Crystal record: Nd2Cu9Mn3P7 (Pm)

The starting structure is Materials Project mp-1191086.

VASP relaxed the atoms and the lattice in PBE, with PBE PAW potentials (P, Mn_pv, Cu, Nd_3), a 520 eV cutoff, Gaussian smearing of 0.1 eV and 3×3×7 k-points along the computed cell's own vectors. The spins are collinear and spin–orbit coupling is left out, so no moment has an orbital part. An atom's moment is the part within a sphere round it, so the atoms' moments needn't add up to the cell's. In a test, such moments on V to Ni lay typically 0.2 to 0.4 μB from measured ordered moments. In a test, a search of spin orders like the one below ended with antiparallel spins for three in four known antiferromagnets, and with parallel ones for seven in eight ferromagnets.

Computing times, on virtual CPUs of a shared server
Method | k-points | Work | Runs | Total CPU time
PBE (VASP) | 3×3×7 | 1 cell of 21 atoms, relaxed | 9 | 5.2 h
A total includes any relaxation, mostly from another method's geometry, and further runs for band edges, spin states, other properties or references, whose cells and meshes can differ.

The relaxed crystal lies within 0.1 Å of the higher symmetry P-6. In a test of crystals so near a higher symmetry, about one in twenty had stopped over 1 meV per atom short of its minimum. The 4f electrons of Nd are frozen in the core, as in Nd³⁺, so no computed moment includes theirs. By Hund's rules the free ion has 3.27 μB, from spin and orbit together, and a crystal's field can lower that. The PBE formation energy is against the pure elements, each relaxed by the same method, and has no fitted corrections. In a test on known compounds, such values lay typically 0.05 eV per atom from measured enthalpies, and over 0.18 in one case of ten. It doesn't show whether the crystal is stable against other compounds.

The crystal is monoclinic (Pm). Its 21-atom cell in POSCAR format:
Nd2Cu9Mn3P7
1.0
9.5779 -0.0051 0
-4.7934 8.2841 0
0 0 3.8429
P Mn Cu Nd
7 3 9 2
Direct
0.6245 0.5441 0
0.9212 0.3759 0
0.4556 0.0793 0
0.742 0.9577 0.5
0.2164 0.2571 0.5
0.0417 0.7856 0.5
0.3341 0.668 0
0.4228 0.5437 0.5
0.1165 0.5797 0.5
0.4563 0.8748 0.5
0.3822 0.2902 0
0.9067 0.6175 0
0.7093 0.0918 0
0.6134 0.7843 0
0.1726 0.3888 0
0.2159 0.829 0
0.7592 0.707 0.5
0.9497 0.2414 0.5
0.2932 0.0508 0.5
0 0.0007 0
0.6668 0.3325 0.5

Spin moments in μB, without the 4f electrons of Nd, in the same order of atoms:
PBE: 0.02 0.02 −0.01 0.03 0.01 −0.02 0.02 3.63 3.59 −3.47 0.03 0.03 0.01 0.02 0.04 0.01 0.03 0.03 0.00 0.02 0.01

Property | Method and value
Net spin moment of the 21-atom cell, without the 4f electrons of Nd | PBE gives 4.38 μB
Formation energy | PBE gives −0.450 eV/atom
Volume | PBE gives 14.52 Å³ per atom

In PBE the state given has antiparallel spins that don't cancel, and no gap or one of under 0.1 eV. Its spins started with sizes of 4 μB on Mn. The crystal was first relaxed from a start with parallel spins, and one other pattern of signs was then tried at that geometry. That lay 145 meV per atom of Mn below the first state, so it was relaxed in its turn and is the one given. The first had parallel spins, with a net moment of 10.97 μB for this cell. An order that wasn't tried may lie lower. The relaxation kept the symmetry of the atoms and their starting spins. Any distortions of under 0.02 Å were then averaged out. The crystal started in the space group P-6 and ended in Pm. That change may belong to this one state at 0 K, and need not be seen in a sample.